CrP3O9 (Cc)

The starting structure is Materials Project mp-584637.

Method
VASP relaxed the atoms and the lattice in PBE+U, with PBE PAW potentials (O, P, Cr_pv), a 520 eV cutoff, Gaussian smearing of 0.05 eV, U = 3.7 eV on Cr d and 4×4×3 k-points along the computed cell's own vectors. r2SCAN was run once at that geometry, with no U, from the same starting spins. Its potential for Cr has the 3p shell in the core. The spins are collinear and spin–orbit coupling is left out, so no moment has an orbital part. An atom's moment is the part within a sphere round it, so the atoms' moments needn't add up to the cell's. In a test, such moments on V to Ni lay typically 0.2 to 0.4 μB from measured ordered moments. In a test, a search of spin orders like the one below ended with antiparallel spins for three in four known antiferromagnets, and with parallel ones for seven in eight ferromagnets.

Computing times, on virtual CPUs of a shared server
Method | k-points | Work | Runs | Total CPU time
PBE+U (VASP) | 4×4×3 | 1 cell of 26 atoms, relaxed | 4 | 88 min
r2SCAN (VASP) | 4×4×3 | 1 cell of 26 atoms, fixed geometry | 1 | 47 min
A total includes any relaxation, mostly from another method's geometry, and further runs for band edges, spin states, other properties or references, whose cells and meshes can differ.

The relaxed crystal lies within 0.1 Å of the higher symmetry P-6c2. In a test of crystals so near a higher symmetry, about one in twenty had stopped over 1 meV per atom short of its minimum. The PBE+U formation energy is against the pure elements, each relaxed by the same method but with no U on Cr. It includes the fitted corrections of Wang et al. (2021) that the Materials Project uses: −0.687 eV for each O and −1.999 eV for each Cr. In a test on known compounds, such values lay typically 0.05 eV per atom from measured enthalpies, and over 0.18 in one case of ten. It doesn't show whether the crystal is stable against other compounds.

Results
Net spin moment of the 26-atom cell: PBE+U gives 0.00 μB, r2SCAN gives 0.00 μB
Formation energy: PBE+U gives −2.605 eV/atom
Volume: PBE+U gives 14.13 Å³ per atom

In PBE+U the state given has antiparallel spins that cancel, and a gap at the computed k-points. Its spins started with sizes of 4 μB on Cr. The crystal was first relaxed from a start with parallel spins, and one other pattern of signs was then tried at that geometry. That lay 3 meV per atom of Cr below the first state, so it was relaxed in its turn and is the one given. The first had parallel spins, with a net moment of 6.00 μB for this cell. So small a difference leaves the true order open. The relaxation kept the symmetry of the atoms and their starting spins. Any distortions of under 0.02 Å were then averaged out.

Structure
The crystal is monoclinic (Cc). Its 26-atom cell in POSCAR format:
CrP3O9
1.0
5.7339 -3.3102 0.0041
5.7339 3.3102 0.0041
-0.0248 0 9.6778
O P Cr
18 6 2
Direct
0.5891 0.326 0.884
0.326 0.5891 0.384
0.3267 0.5861 0.1186
0.5861 0.3267 0.6186
0.5881 0.0893 0.383
0.0893 0.5881 0.883
0.8143 0.2434 0.2497
0.2434 0.8143 0.7497
0.9448 0.8142 0.2504
0.8142 0.9448 0.7504
0.0888 0.3278 0.3813
0.3278 0.0888 0.8813
0.0875 0.5875 0.6175
0.5875 0.0875 0.1175
0.2435 0.9447 0.2501
0.9447 0.2435 0.7501
0.0883 0.3247 0.1159
0.3247 0.0883 0.6159
0.0656 0.2222 0.2492
0.2222 0.0656 0.7492
0.2223 0.7146 0.2508
0.7146 0.2223 0.7508
0.7147 0.0655 0.2501
0.0655 0.7147 0.7501
0.3337 0.3346 0.5
0.3346 0.3337 0

Spin moments in μB, in the same order of atoms:
PBE+U: 0.00 0.00 0.00 0.00 0.00 0.00 0.00 0.00 0.00 0.00 0.00 0.00 0.00 0.00 0.00 0.00 0.00 0.00 0.00 0.00 0.00 0.00 0.00 0.00 2.89 −2.89
r2SCAN: 0.00 0.00 0.00 0.00 0.00 0.00 0.00 0.00 0.00 0.00 0.00 0.00 0.00 0.00 0.00 0.00 0.00 0.00 0.00 0.00 0.00 0.00 0.00 0.00 2.85 −2.85